Crystal record: YZrPtPd (F-43m)

YZrPtPd was modelled from YScPtPd (F-43m) by replacing Sc by Zr.

How was it computed?
r2SCAN: meta-GGA DFT (our DFT code), gave the structure
HSE06: hybrid DFT (our DFT code), relaxed for itself
PBEsol: plane-wave DFT (our DFT code), relaxed for itself
MACE-MPA-0: machine-learned potential, relaxed for itself

Computing times, on virtual CPUs of a shared AMD EPYC server
Method | k-points | One run
r2SCAN (our DFT code) | 9×9×9 | 27 s on 1 CPU
r2SCAN (GPAW) | 9×9×9 | not given
PBEsol (our DFT code) | 9×9×9 | 15 s on 1 CPU
MS2 (GPAW) | 9×9×9 | not given
HSE06 (our DFT code) | 7×7×7 | 56 s on 2 CPUs
MACE-MPA-0 | n/a | under 1 s on 1 CPU
PBEsol+DMFT (w2dynamics) | 16×16×16 | not given
One run is the wall time to compute the 4-atom cell from scratch, at fixed geometry with those k-points, plus any analysis of its bands, orbitals and charges, which differs between methods. DMFT's k-points and times are for primitive cells, which can have fewer atoms, and one run covers its bands and all the iterations of its loop.

A machine-learned potential finds that this structure, once disturbed, distorts and gains at least 97 meV per atom. The Fermi velocity is from interpolated bands, which at times puts it 10 to 20% too low. HSE06 tends to make a metal's bands too wide and its moments too large, so a GGA is often nearer to measurement. The density of states is a broadened average over interpolated bands, and can be 20% or more from the value at the Fermi level itself.

Where are the atoms?
The crystal is cubic (F-43m). Its primitive cell in POSCAR format:
YZrPtPd
1.0
0 3.4109 3.4109
3.4109 0 3.4109
3.4109 3.4109 0
Zr Y Pd Pt
1 1 1 1
Direct
0.5 0.5 0.5
0 0 0
0.75 0.75 0.75
0.25 0.25 0.25

What does the calculation predict?
Formation energy (eV/atom): r2SCAN gives −0.915, HSE06 gives −0.972, PBEsol gives −0.854, MACE-MPA-0 gives −0.863
Volume per atom (Å³): r2SCAN gives 19.84, HSE06 gives 19.85, PBEsol gives 19.28, MACE-MPA-0 gives 20.15
Bulk modulus (GPa): PBEsol gives 136
Density of states at E_F (states/eV per atom): r2SCAN gives 0.77, HSE06 gives 0.62, PBEsol gives 0.80
Highest phonon at Γ (cm⁻¹): PBEsol gives 184, MACE-MPA-0 gives 156
Mean Fermi velocity (10⁵ m/s): r2SCAN gives 4.6, HSE06 gives 5.1, PBEsol gives 4.4

It has no band gap in r2SCAN. It has none in HSE06 either. Dynamical mean-field theory (PBEsol+DMFT in w2dynamics; U = 5.1 eV and J = 0.7 eV on Pd d) describes the paramagnet at 600 K. Such results depend on U and J. The paramagnet is a Fermi liquid. It has a mass enhancement of 1.0 and no large unscreened d moment.

What is known of its stability?
At 0 K, PBEsol finds no imaginary vibration at the zone centre, though MACE-MPA-0 finds it unstable against strain.